K3Rb2AuO2Te (P-4m2)

This crystal was modelled from K5AuO2Te (P4/mmm) by replacing 40% of the K by Rb in an ordered pattern.

The geometry is from HSE06 (our DFT code, 420 eV cutoff) under symmetry constraints. Values from r2SCAN (our DFT code) and the machine-learned potential MACE-MPA-0 follow a separate relaxation.

Computing times, on virtual CPUs of a shared AMD EPYC server
Method | k-points | One run
HSE06 (our DFT code) | 5×5×3 | 75 s on 2 CPUs
r2SCAN (our DFT code) | 5×5×3 | 48 s on 1 CPU
r2SCAN+rVV10 (VASP) | 5×5×3 | not given
OFR2 (VASP) | 5×5×3 | not given
MACE-MPA-0 | n/a | under 1 s on 1 CPU
One run is the wall time to compute the 9-atom cell from scratch, at fixed geometry with those k-points, plus any analysis of its bands, orbitals and charges, which differs between methods.

Spin-orbit coupling is left out of the properties listed below, though the crystal holds Te.

data_K3Rb2AuO2Te
_symmetry_space_group_name_H-M 'P-4m2'
_symmetry_Int_Tables_number 115
_cell_length_a 5.563
_cell_length_b 5.563
_cell_length_c 9.269
_cell_angle_alpha 90
_cell_angle_beta 90
_cell_angle_gamma 90
loop_
_atom_site_label
_atom_site_fract_x
_atom_site_fract_y
_atom_site_fract_z
O1 0 0 0.2844
K1 0 0 0
Rb1 0 0.5 0.2639
K2 0.5 0 0.2558
Te1 0.5 0.5 0
Au1 0 0 0.5

Rb has 2 O at 2.79 and 2 Te at 3.70 Å.

At 0 K, PBEsol in our DFT code finds no imaginary vibration at the zone centre. Its HSE06 energy of mixing from K5AuO2Te and Rb5AuO2Te in the P4/mmm structure is +9 meV/atom.

Property | Method and value
Band gap (eV) | HSE06 gives 2.41, r2SCAN gives 1.50
Formation energy (eV/atom) | HSE06 gives −1.055, r2SCAN gives −1.188, MACE-MPA-0 gives −1.114
Volume per atom (Å³) | HSE06 gives 31.87, r2SCAN gives 31.53, MACE-MPA-0 gives 32.27
Bulk modulus (GPa) | HSE06 gives 23, r2SCAN gives 24, MACE-MPA-0 gives 24
Harmonic-mean electron mass (m_e) | r2SCAN gives 0.936
Shear modulus (GPa) | HSE06 gives 10, r2SCAN gives 11, MACE-MPA-0 gives 12

In HSE06 the gap is indirect.